Relaxed structures: LaRhAsF

Films of LaRhAsF with (101) faces were cut to different thicknesses. Each has the bulk's composition, and bare surfaces. Indices refer to the conventional cell of the ordered crystal (P4/nmm). The in-plane lattice was held at the bulk's, and all atoms relaxed.

LaRhAsF (P4/nmm), relaxed in PBEsol:
{"group": "P4/nmm", "origin": 2, "cell": {"a": 3.999, "c": 8.644}, "sites": [["As", "2c", 0.25, 0.25, 0.1668], ["F", "2b", 0.25, 0.75, 0.5], ["La", "2c", 0.25, 0.25, 0.686], ["Rh", "2a", 0.25, 0.75, 0]]}

LaRhAsF (P4/nmm), relaxed in r2SCAN+SOC:
{"group": "P4/nmm", "origin": 2, "cell": {"a": 4.036, "c": 8.731}, "sites": [["As", "2c", 0.25, 0.25, 0.1654], ["F", "2b", 0.25, 0.75, 0.5], ["La", "2c", 0.25, 0.25, 0.6859], ["Rh", "2a", 0.25, 0.75, 0]]}

The (101) surface of LaRhAsF (P4/nmm), 3.6 Å film, relaxed in r2SCAN:
8
Lattice="9.6254 0 0 0 4.0336 0 0 0 16.1649" pbc="T T F"
As 7.68 2.017 6.294
Rh 7.034 0 7.319
F 1.6 2.017 7.808
La 0.297 0 7.888
La 5.088 2.017 8.277
F 3.784 0 8.357
Rh 7.976 2.017 8.846
As 7.33 0 9.871

The (101) surface of LaRhAsF (P4/nmm), 3.6 Å film, relaxed in PBEsol:
8
Lattice="9.524 0 0 0 3.9986 0 0 0 16.1649" pbc="T T F"
As 7.605 1.999 6.282
Rh 6.94 0 7.33
F 1.573 1.999 7.742
La 0.292 0 7.858
La 5.036 1.999 8.307
F 3.755 0 8.422
Rh 7.912 1.999 8.835
As 7.247 0 9.883

The (101) surface of LaRhAsF (P4/nmm), 7.3 Å film, relaxed in r2SCAN:
16
Lattice="9.6254 0 0 0 4.0336 0 0 0 19.7941" pbc="T T F"
La 1.968 0 6.748
F 3.341 2.017 7.085
As 9.573 2.017 7.084
Rh 8.349 0 7.634
As 5.998 0 8.341
Rh 7.058 2.017 9.023
F 2.396 0 9.107
La 3.875 2.017 9.75
La 9.439 0 10.044
F 1.293 2.017 10.687
Rh 6.257 0 10.771
As 7.316 2.017 11.453
Rh 4.965 2.017 12.16
F 0.347 0 12.709
As 3.741 0 12.71
La 1.721 2.017 13.046

The (101) surface of LaRhAsF (P4/nmm), 7.3 Å film, relaxed in PBEsol:
16
Lattice="9.524 0 0 0 3.9986 0 0 0 19.7941" pbc="T T F"
La 1.941 0 6.79
F 3.29 1.999 7.047
As 9.447 1.999 7.144
Rh 8.22 0 7.614
As 5.884 0 8.356
Rh 6.984 1.999 9.014
F 2.354 0 9.109
La 3.842 1.999 9.756
La 9.332 0 10.039
F 1.296 1.999 10.685
Rh 6.19 0 10.781
As 7.29 1.999 11.438
Rh 4.954 1.999 12.18
As 3.727 0 12.65
F 0.36 0 12.747
La 1.708 1.999 13.004

The (101) surface of LaRhAsF (P4/nmm), 7.3 Å film, relaxed in r2SCAN+SOC:
16
Lattice="9.619 0 0 0 4.0361 0 0 0 19.7941" pbc="T T F"
La 1.962 0 6.751
F 3.334 2.018 7.085
As 9.56 2.018 7.087
Rh 8.339 0 7.63
As 5.988 0 8.344
Rh 7.053 2.018 9.021
F 2.392 0 9.108
La 3.874 2.018 9.747
La 9.431 0 10.048
F 1.294 2.018 10.686
Rh 6.253 0 10.773
As 7.317 2.018 11.45
Rh 4.966 2.018 12.164
F 0.352 0 12.709
As 3.745 0 12.707
La 1.724 2.018 13.043

The (101) surface of LaRhAsF (P4/nmm), 10.9 Å film, relaxed in r2SCAN:
24
Lattice="9.6254 0 0 0 4.0336 0 0 0 23.4233" pbc="T T F"
La 1.943 0 6.63
F 3.346 2.017 7.009
As 9.584 2.017 7.08
Rh 8.431 0 7.704
As 6.039 0 8.306
F 2.457 0 8.962
Rh 7.096 2.017 9.04
La 3.985 2.017 9.522
La 0.061 0 10.052
F 1.446 2.017 10.673
Rh 6.249 0 10.787
As 7.519 2.017 11.417
As 4.099 0 12.006
Rh 5.369 2.017 12.636
F 0.547 0 12.75
La 1.931 2.017 13.371
La 7.633 0 13.901
Rh 4.522 0 14.383
F 9.161 2.017 14.461
As 5.579 2.017 15.118
Rh 3.187 2.017 15.719
As 2.034 0 16.343
F 8.272 0 16.414
La 0.05 2.017 16.793

The (101) surface of LaRhAsF (P4/nmm), 10.9 Å film, relaxed in PBEsol:
24
Lattice="9.524 0 0 0 3.9986 0 0 0 23.4233" pbc="T T F"
La 1.932 0 6.704
F 3.308 1.999 7.021
As 9.474 1.999 7.157
Rh 8.301 0 7.69
As 5.942 0 8.331
F 2.414 0 9.007
Rh 7.028 1.999 9.047
La 3.941 1.999 9.56
La 0.044 0 10.083
F 1.434 1.999 10.707
Rh 6.184 0 10.8
As 7.463 1.999 11.42
As 4.033 0 12.003
Rh 5.311 1.999 12.624
F 0.538 0 12.716
La 1.928 1.999 13.34
La 7.554 0 13.863
Rh 4.468 0 14.376
F 9.082 1.999 14.417
As 5.554 1.999 15.092
Rh 3.194 1.999 15.733
As 2.021 0 16.266
F 8.187 0 16.403
La 0.04 1.999 16.719

The (101) surface of LaRhAsF (P4/nmm), 10.9 Å film, relaxed in r2SCAN+SOC:
24
Lattice="9.619 0 0 0 4.0361 0 0 0 23.4233" pbc="T T F"
La 1.939 0 6.633
F 3.341 2.018 7.012
As 9.573 2.018 7.081
Rh 8.421 0 7.699
As 6.032 0 8.306
F 2.453 0 8.964
Rh 7.091 2.018 9.038
La 3.982 2.018 9.522
La 0.058 0 10.057
F 1.447 2.018 10.673
Rh 6.244 0 10.788
As 7.518 2.018 11.414
As 4.092 0 12.009
Rh 5.366 2.018 12.635
F 0.544 0 12.75
La 1.934 2.018 13.366
La 7.628 0 13.901
Rh 4.52 0 14.385
F 9.157 2.018 14.459
As 5.578 2.018 15.117
Rh 3.189 2.018 15.724
As 2.037 0 16.342
F 8.269 0 16.411
La 0.052 2.018 16.79
